Relaxed structures: Pd3In

Biaxial strain was applied to Pd3In in the (001) plane. Positive strain is tensile. The atoms and the rest of the lattice relaxed, so that the only stress is the imposed one.

Pd3In (I4/mmm), -1% biaxial strain in the (001) plane, relaxed in r2SCAN (VASP):
{"group": "I4/mmm", "cell": {"a": 4.048, "c": 15.592}, "sites": [["In", "4e", 0, 0, 0.3753], ["Pd", "4c", 0, 0.5, 0], ["Pd", "4d", 0, 0.5, 0.25], ["Pd", "4e", 0, 0, 0.1263]]}

Pd3In (I4/mmm), -1% biaxial strain in the (001) plane, relaxed in PBEsol (VASP):
{"group": "I4/mmm", "cell": {"a": 4.012, "c": 15.475}, "sites": [["In", "4e", 0, 0, 0.3753], ["Pd", "4c", 0, 0.5, 0], ["Pd", "4d", 0, 0.5, 0.25], ["Pd", "4e", 0, 0, 0.1263]]}

Pd3In (I4/mmm), -0.5% biaxial strain in the (001) plane, relaxed in r2SCAN (VASP):
{"group": "I4/mmm", "cell": {"a": 4.069, "c": 15.476}, "sites": [["In", "4e", 0, 0, 0.3751], ["Pd", "4c", 0, 0.5, 0], ["Pd", "4d", 0, 0.5, 0.25], ["Pd", "4e", 0, 0, 0.1262]]}

Pd3In (I4/mmm), -0.5% biaxial strain in the (001) plane, relaxed in PBEsol (VASP):
{"group": "I4/mmm", "cell": {"a": 4.032, "c": 15.358}, "sites": [["In", "4e", 0, 0, 0.3752], ["Pd", "4c", 0, 0.5, 0], ["Pd", "4d", 0, 0.5, 0.25], ["Pd", "4e", 0, 0, 0.1262]]}

Pd3In (I4/mmm), +0.5% biaxial strain in the (001) plane, relaxed in r2SCAN (VASP):
{"group": "I4/mmm", "cell": {"a": 4.109, "c": 15.246}, "sites": [["In", "4e", 0, 0, 0.3749], ["Pd", "4c", 0, 0.5, 0], ["Pd", "4d", 0, 0.5, 0.25], ["Pd", "4e", 0, 0, 0.1259]]}

Pd3In (I4/mmm), +0.5% biaxial strain in the (001) plane, relaxed in PBEsol (VASP):
{"group": "I4/mmm", "cell": {"a": 4.073, "c": 15.126}, "sites": [["In", "4e", 0, 0, 0.3749], ["Pd", "4c", 0, 0.5, 0], ["Pd", "4d", 0, 0.5, 0.25], ["Pd", "4e", 0, 0, 0.1259]]}

Pd3In (I4/mmm), +1% biaxial strain in the (001) plane, relaxed in r2SCAN (VASP):
{"group": "I4/mmm", "cell": {"a": 4.13, "c": 15.131}, "sites": [["In", "4e", 0, 0, 0.3747], ["Pd", "4c", 0, 0.5, 0], ["Pd", "4d", 0, 0.5, 0.25], ["Pd", "4e", 0, 0, 0.1258]]}

Pd3In (I4/mmm), +1% biaxial strain in the (001) plane, relaxed in PBEsol (VASP):
{"group": "I4/mmm", "cell": {"a": 4.093, "c": 15.012}, "sites": [["In", "4e", 0, 0, 0.3748], ["Pd", "4c", 0, 0.5, 0], ["Pd", "4d", 0, 0.5, 0.25], ["Pd", "4e", 0, 0, 0.1258]]}

Pd3In (I4/mmm), +1% biaxial strain in the (001) plane, other dimensions held, relaxed in r2SCAN (VASP):
{"group": "I4/mmm", "cell": {"a": 4.13, "c": 15.361}, "sites": [["In", "4e", 0, 0, 0.3749], ["Pd", "4c", 0, 0.5, 0], ["Pd", "4d", 0, 0.5, 0.25], ["Pd", "4e", 0, 0, 0.126]]}

Pd3In (I4/mmm), +1% biaxial strain in the (001) plane, other dimensions held, relaxed in PBEsol (VASP):
{"group": "I4/mmm", "cell": {"a": 4.093, "c": 15.241}, "sites": [["In", "4e", 0, 0, 0.375], ["Pd", "4c", 0, 0.5, 0], ["Pd", "4d", 0, 0.5, 0.25], ["Pd", "4e", 0, 0, 0.1259]]}
